Zr2TiMoN4 (P2/m)

The starting structure is that of TiN (Fm-3m), with 1/2 of the Ti replaced by Zr and 1/4 of the Ti replaced by Mo in one ordered arrangement.

We optimised the atoms and lattice with plane-wave r2SCAN in VASP, keeping the symmetry. For comparison we relaxed it with PBEsol (VASP) and the machine-learned potential PET-MAD-S 1.6.

Computing times, on virtual CPUs of a shared Intel Xeon server
Method | k-points | One run
r2SCAN (VASP) | 7×12×7 | not given
r2SCAN (GPAW) | 7×12×7 | 7.4 min on 8 CPUs
PBEsol (VASP) | 7×12×7 | not given
PET-MAD-S 1.6 | n/a | under 1 s on 1 CPU
One run is the wall time to compute the 8-atom cell from scratch, at fixed geometry with those k-points, plus any analysis of its bands, orbitals and charges, which differs between methods.

A machine-learned potential finds that this structure, once disturbed, distorts and gains at least 5 meV per atom. The density of states is a broadened average over interpolated bands, and can be 20% or more from the value at the Fermi level itself. The k-mesh alone can make changes of about 3% in the density of states, so its trend here is hardly resolved.

The crystal is monoclinic (P2/m). Its primitive cell in POSCAR format:
Zr2TiMoN4
1.0
0 -1.82 5.0223
3.1606 0 0
0 5.5062 0.0023
N Ti Zr Mo
4 1 2 1
Direct
0.2564 0 0.7418
0.2597 0.5 0.2636
0.7403 0.5 0.7364
0.7436 0 0.2582
0.5 0 0.5
0 0 0
0 0.5 0.5
0.5 0.5 0

Property | r2SCAN | PBEsol | PET-MAD-S 1.6
Formation energy (eV/atom) | −1.551 | −1.555 | −1.521
Volume per atom (Å³) | 10.93 | 10.66 | 10.91
Bulk modulus (GPa) | n/a | n/a | 248
Density of states at E_F (states/eV per atom) | 0.32 | 0.35 | n/a

It has no band gap in r2SCAN, and the states at the Fermi level are mainly Mo d, Ti d and Zr d.

At 0 K, PET-MAD-S 1.6 finds it unstable, with imaginary vibration at the zone centre (down to 187i cm⁻¹).